Orthorhombic HgPbS from first principles

HgPbS was modelled from HgGeSe (Pmn21) by replacing Ge by Si, then replacing Se by S, then replacing Si by Pb.

Our DFT code relaxed the cell in PBEsol, with our DFT code's soft PAW datasets, plane waves to 420 eV, Gaussian smearing of 0.02 eV. A copy was also relaxed with the machine-learned potential PET-OMAD-S, r2SCAN (our DFT code) and LDA (VASP).

Computing times, on virtual CPUs of a shared AMD EPYC server
Method | k-points | One run
PBEsol (our DFT code) | 8×4×6 | 71 s on 1 CPU
LDA (VASP) | 8×4×6 | not given
r2SCAN (our DFT code) | 8×4×6 | 76 s on 1 CPU
sX-LDA (VASP) | 5×2×3 | not given
PET-OMAD-S | n/a | under 1 s on 1 CPU
One run is the wall time to compute the 6-atom cell from scratch, at fixed geometry with those k-points, plus any analysis of its bands, orbitals and charges, which differs between methods. Semilocal runs correct the energies, forces and stresses of sX-LDA (VASP) for a coarse k-mesh, and a single run's time leaves them out.

The cell's proportions changed by 24% as it relaxed. The relaxed crystal lies within 0.1 Å of the higher symmetry Pmmn. In a test of crystals so near a higher symmetry, about one in twenty had stopped over 1 meV per atom short of its minimum. Spin-orbit coupling is left out of the properties listed below, though the crystal holds Hg and Pb. The formation energy's elemental references include the S8 molecule.

{"space_group": "Pmn21 (No. 31)", "abc_angstrom": [4.078, 7.303, 5.781], "angles": [90, 90, 90], "sites": [["Pb", "2a", 0, 0.6413, 0.4844], ["S", "2a", 0, 0.6104, 0.9854], ["Hg", "2a", 0, 0.0013, 0.9817]]}

Property | Method and value
Band gap (eV) | PBEsol gives 0.00, r2SCAN gives 0.46, LDA gives 0.00
Formation energy (eV/atom) | PBEsol gives −0.257, PET-OMAD-S gives −0.253, r2SCAN gives −0.374, LDA gives −0.284
Volume per atom (Å³) | PBEsol gives 28.69, PET-OMAD-S gives 28.34, r2SCAN gives 30.82, LDA gives 27.25
Harmonic-mean electron mass (m_e) | r2SCAN gives 0.351
Harmonic-mean hole mass (m_e) | r2SCAN gives 0.32
Long-wavelength refractive index | r2SCAN gives 3.16
Highest TO phonon at Γ (cm⁻¹) | PBEsol gives 201, PET-OMAD-S gives 206, r2SCAN gives 222

It has no band gap in PBEsol. HLE16 in the program VASP disagrees on the band gap, giving 0.96 eV.

At 0 K, PBEsol finds a vibration that is very soft or unstable.